Relaxed structures: PbGeAs2

In PbGeAs2, every Pb atom was replaced by Sr, Sn or Ba. Each began in the structure of PbGeAs2, and the atoms and the lattice relaxed within its symmetry.

PbGeAs2 (P3m1), unstable to distortion according to a learned potential, relaxed in PBE+D3(BJ) (VASP):
{"group": "P3m1", "cell": {"a": 3.972, "c": 8.715}, "sites": [["As", "1a", 0, 0, 0.3144], ["As", "1b", "1/3", "2/3", 0.9117], ["Ge", "1a", 0, 0, 0.0358], ["Pb", "1b", "1/3", "2/3", 0.488]]}

BaGeAs2 (P3m1), held on the lattice of PbGeAs2, relaxed in PBE+D3(BJ) (VASP):
{"group": "P3m1", "cell": {"a": 3.972, "c": 8.715}, "sites": [["As", "1a", 0, 0, 0.2964], ["As", "1b", "1/3", "2/3", 0.9034], ["Ba", "1b", "1/3", "2/3", 0.5233], ["Ge", "1a", 0, 0, 0.027]]}
